Co5Pd2 (C2/m)

The starting structure is that of Co (Fm-3m), with 2/7 of the Co replaced by Pd in one ordered arrangement.

VASP relaxed the cell in PBEsol, with PBE PAW potentials (Co, Pd), a 450 eV cutoff, Gaussian smearing of 0.1 eV. A copy was also relaxed with the machine-learned potential MACE-MPA-0.

Computing times, on virtual CPUs of a shared Intel Xeon server
Method | k-points | One run
PBEsol (VASP) | 15×15×5 | 2.6 min on 12 CPUs
MACE-MPA-0 | n/a | under 1 s on 1 CPU
One run is the wall time to compute the 7-atom cell from scratch, at fixed geometry with those k-points, plus any analysis of its bands, orbitals and charges, which differs between methods.

The density of states is a broadened average over interpolated bands, and can be 20% or more from the value at the Fermi level itself. The spins were started parallel, and another order may lie lower.

The crystal is monoclinic, C2/m (No. 12), with a = 8.424 Å, b = 2.580 Å, c = 7.571 Å, β = 94.5°. Its sites are Co 4i (0.076, 0, 0.264), 2b (0, 1/2, 0), 4i (0.786, 0, 0.128); Pd 4i (0.360, 0, 0.416).

At 0 K, MACE-MPA-0 finds no imaginary vibration in a supercell of 28 atoms. In PBEsol it is unstable against its elements.

Property | Method and value
Formation energy (eV/atom) | PBEsol gives 0.064, MACE-MPA-0 gives 0.054
Spin moment per atom (μB) | PBEsol gives 1.30
Volume per atom (Å³) | PBEsol gives 11.72, MACE-MPA-0 gives 12.36
Bulk modulus (GPa) | MACE-MPA-0 gives 184
Density of states at E_F (states/eV per atom) | PBEsol gives 1.05

It has no band gap in PBEsol, and the states at the Fermi level are mainly Co d.